Relaxed structures: Ti3N2O3

The amount of Nb in Ti3N2O3 was varied, by putting it in place of one Ti atom (site 5 of 6) in cells of 32 and 16 atoms. In each cell the atoms and the lattice relaxed.

Ti3N2O3 (Cm), relaxed in r2SCAN (VASP):
{"group": "Cm", "cell": {"a": 9.705, "b": 3.831, "c": 9.845, "beta": 90.51}, "sites": [["N", "2a", 0.1943, 0.5, 0.9269], ["N", "2a", 0.2378, 0, 0.7448], ["N", "2a", 0.305, 0, 0.428], ["N", "2a", 0.3107, 0, 0.0794], ["O", "2a", 0.042, 0, 0.3776], ["O", "2a", 0.0474, 0, 0.1176], ["O", "2a", 0.1845, 0.5, 0.5703], ["O", "2a", 0.2533, 0.5, 0.2513], ["O", "2a", 0.4525, 0.5, 0.615], ["O", "2a", 0.4547, 0.5, 0.8816], ["Ti", "2a", 0.1457, 0, 0.5654], ["Ti", "2a", 0.1474, 0, 0.9402], ["Ti", "2a", 0.1997, 0, 0.2488], ["Ti", "2a", 0.3009, 0.5, 0.7571], ["Ti", "2a", 0.3593, 0.5, 0.0565], ["Ti", "2a", 0.3647, 0.5, 0.4395]]}

Ti3N2O3 (Cm), relaxed in PBE (VASP):
{"group": "Cm", "cell": {"a": 9.762, "b": 3.845, "c": 9.909, "beta": 90.56}, "sites": [["N", "2a", 0.1944, 0.5, 0.9266], ["N", "2a", 0.2374, 0, 0.745], ["N", "2a", 0.3044, 0, 0.4279], ["N", "2a", 0.3102, 0, 0.079], ["O", "2a", 0.0414, 0, 0.3766], ["O", "2a", 0.0472, 0, 0.1173], ["O", "2a", 0.1841, 0.5, 0.5708], ["O", "2a", 0.2535, 0.5, 0.2509], ["O", "2a", 0.4528, 0.5, 0.6149], ["O", "2a", 0.4548, 0.5, 0.8813], ["Ti", "2a", 0.1462, 0, 0.5662], ["Ti", "2a", 0.1478, 0, 0.941], ["Ti", "2a", 0.2002, 0, 0.2491], ["Ti", "2a", 0.3003, 0.5, 0.7577], ["Ti", "2a", 0.3594, 0.5, 0.0558], ["Ti", "2a", 0.3658, 0.5, 0.4399]]}

Nb substituting for Ti (site 5 of 6) in Ti3N2O3 (Cm), 8.33% Nb, relaxed in r2SCAN (VASP):
32
Lattice="-4.8496 1.9257 0.0126 4.8501 5.7784 -0.0125 0.111 -3.8522 -9.8975" pbc="T T T"
Ti 3.529 1.94 -9.286
N -1.79 -1.93 -9.173
Ti -1.369 -0.016 -9.233
N 3.041 0.005 -9.163
O 0.517 0.006 -8.705
O 0.543 3.842 -8.732
Ti 2.025 3.842 -7.491
N -2.229 -0.003 -7.363
Ti 2.027 0.007 -7.448
N 2.634 1.928 -7.376
O 0.532 0 -6.086
O 0.528 3.853 -6.086
Ti -1.362 -0.005 -5.597
O -1.721 1.926 -5.621
Ti 3.493 1.931 -5.619
O 3.129 3.851 -5.629
Ti 1.372 -0.006 -4.36
Ti 1.367 3.859 -4.371
N -2.91 -0.002 -4.235
N 1.935 1.927 -4.245
O -0.351 0 -3.736
O -0.352 3.848 -3.717
Ti -1.877 0.019 -2.486
O -2.396 1.925 -2.503
Ti -1.91 3.832 -2.514
O 2.439 3.853 -2.503
O -0.451 -0.007 -1.154
O -0.486 3.869 -1.131
N 1.821 1.917 -0.832
N 1.841 5.788 -0.836
Ti -3.467 1.924 -0.564
Nb 1.381 3.854 -0.587

Nb substituting for Ti (site 5 of 6) in Ti3N2O3 (Cm), 8.33% Nb, relaxed in PBE (VASP):
32
Lattice="-4.876 1.9333 0.013 4.8764 5.8008 -0.0129 0.1123 -3.8672 -9.9619" pbc="T T T"
Ti 3.544 1.947 -9.352
Ti -1.377 -0.016 -9.298
N -1.802 -1.938 -9.228
N 3.058 0.005 -9.22
O 0.522 0.003 -8.762
O 0.544 3.858 -8.784
Ti 2.045 0.006 -7.502
Ti 2.042 3.857 -7.544
N -2.234 -0.002 -7.414
N 2.651 1.936 -7.427
O 0.533 -0.001 -6.125
O 0.527 3.87 -6.124
O -1.725 1.934 -5.665
Ti 3.505 1.939 -5.663
O 3.15 3.867 -5.673
Ti -1.375 -0.005 -5.64
Ti 1.369 -0.008 -4.393
Ti 1.362 3.876 -4.404
N -2.92 -0.002 -4.263
N 1.95 1.936 -4.273
O -0.347 -0.003 -3.751
O -0.35 3.866 -3.733
Ti -1.893 0.02 -2.5
O -2.408 1.932 -2.52
Ti -1.925 3.846 -2.534
O 2.445 3.869 -2.511
O -0.452 -0.004 -1.159
O -0.48 3.882 -1.138
N 1.839 1.922 -0.832
N 1.855 5.812 -0.836
Ti -3.488 1.933 -0.558
Nb 1.392 3.867 -0.588

Nb substituting for Ti (site 5 of 6) in Ti3N2O3 (Cm), 16.7% Nb, spin-polarized, relaxed in r2SCAN (VASP):
16
Lattice="0 -3.8861 0 -4.842 1.9431 0.0185 0.1231 0 -9.9343" pbc="T T T"
N -1.806 -1.943 -9.172
Ti -1.354 0 -9.248
O -4.318 -1.943 -8.726
Ti -2.81 -1.943 -7.45
N -2.227 0 -7.381
O -4.303 -1.943 -6.087
O -1.681 -1.943 -5.646
Ti -1.364 0 -5.624
Ti -3.445 -1.943 -4.38
N -2.899 0 -4.257
O -0.333 0 -3.73
Ti -1.874 0 -2.566
O -2.361 -1.943 -2.497
O -0.485 0 -1.118
N -3.034 0 -0.853
Nb -3.457 -1.943 -0.591

Nb substituting for Ti (site 5 of 6) in Ti3N2O3 (Cm), 16.7% Nb, spin-polarized, relaxed in PBE (VASP):
16
Lattice="0 -3.9065 0 -4.8612 1.9532 0.0149 0.1161 0 -9.9942" pbc="T T T"
Ti -1.367 0 -9.308
N -1.817 -1.953 -9.227
O -4.34 -1.953 -8.78
Ti -2.814 -1.953 -7.504
N -2.237 0 -7.431
O -4.328 -1.953 -6.126
O -1.685 -1.953 -5.687
Ti -1.39 0 -5.667
Ti -3.48 -1.953 -4.419
N -2.919 0 -4.28
O -0.336 0 -3.741
Ti -1.896 0 -2.584
O -2.373 -1.953 -2.509
O -0.477 0 -1.126
N -3.038 0 -0.854
Nb -3.465 -1.953 -0.592
